Bi2Sb4SeTe8 (P3m1)

The starting structure is that of Sb2Te3 (R-3m), with 1/9 of the Te replaced by Se and 1/3 of the Sb replaced by Bi in one ordered arrangement.

VASP relaxed the cell in HSE06+D3, with PBE PAW potentials (Se, Sb_GW, Te_GW, Bi_d), a 450 eV cutoff, Gaussian smearing of 0.02 eV, 25% exact exchange screened at 0.2 1/Å, and energies, forces and stresses corrected to twice the k-points along each axis by r2SCAN's change. A copy was also relaxed with r2SCAN+D3(BJ) (VASP).

Computing times, on virtual CPUs of a shared Intel Xeon server
Method | k-points | One run
HSE06+D3 (VASP) | 3×3×1 | 6.3 min on 8 CPUs
r2SCAN+D3(BJ) (VASP) | 7×7×1 | 4.9 min on 2 CPUs
r2SCAN+D4 (VASP) | 7×7×1 | 24 min on 1 CPU
PBE0 (VASP) | 4×4×1 | 3.1 min on 16 CPUs
One run is the wall time to compute the 15-atom cell from scratch, at fixed geometry with those k-points, plus any analysis of its bands, orbitals and charges, which differs between methods. Semilocal runs correct the energies, forces and stresses of HSE06+D3 (VASP) for a coarse k-mesh, and a single run's time leaves them out.

Spin-orbit coupling is left out of the properties listed below, though the crystal holds Bi, Sb and Te. HSE06+D3 (VASP): In tests on layered crystals, this functional mostly had a layer's own lattice within 1%, but put the layers 2 to 3% too far apart. The HSE06+D3 k-mesh is coarse, which can put its gap about 0.1 eV off.

Trigonal, P3m1 (No. 156), with a = 4.265 Å, c = 30.741 Å
Se 1b (1/3, 2/3, 0.4483)
Sb 1a (0, 0, 0.5953), 1a (0, 0, 0.4030), 1c (2/3, 1/3, 0.9355), 1b (1/3, 2/3, 0.2753)
Te 1a (0, 0, 0.7841), 1a (0, 0, 0.2202), 1a (0, 0, 0.9994), 1c (2/3, 1/3, 0.1242), 1c (2/3, 1/3, 0.5412), 1c (2/3, 1/3, 0.3395), 1b (1/3, 2/3, 0.8812), 1b (1/3, 2/3, 0.6594)
Bi 1c (2/3, 1/3, 0.7267), 1b (1/3, 2/3, 0.0668)

Property | Method and value
Band gap (eV) | HSE06+D3 gives 0.48, r2SCAN+D3(BJ) gives 0.30
Formation energy (eV/atom) | r2SCAN+D3(BJ) gives −0.184
Volume per atom (Å³) | HSE06+D3 gives 32.29, r2SCAN+D3(BJ) gives 32.66

In HSE06+D3 the gap is direct. PBE0 typically makes a semiconductor's gap 0.5 eV too wide. The hybrid PBE0 in the program VASP disagrees on the band gap, giving 1.00 eV.

At 0 K, the machine-learned potential PET-OMat-S+D3(BJ) finds no imaginary vibration in a supercell of 60 atoms.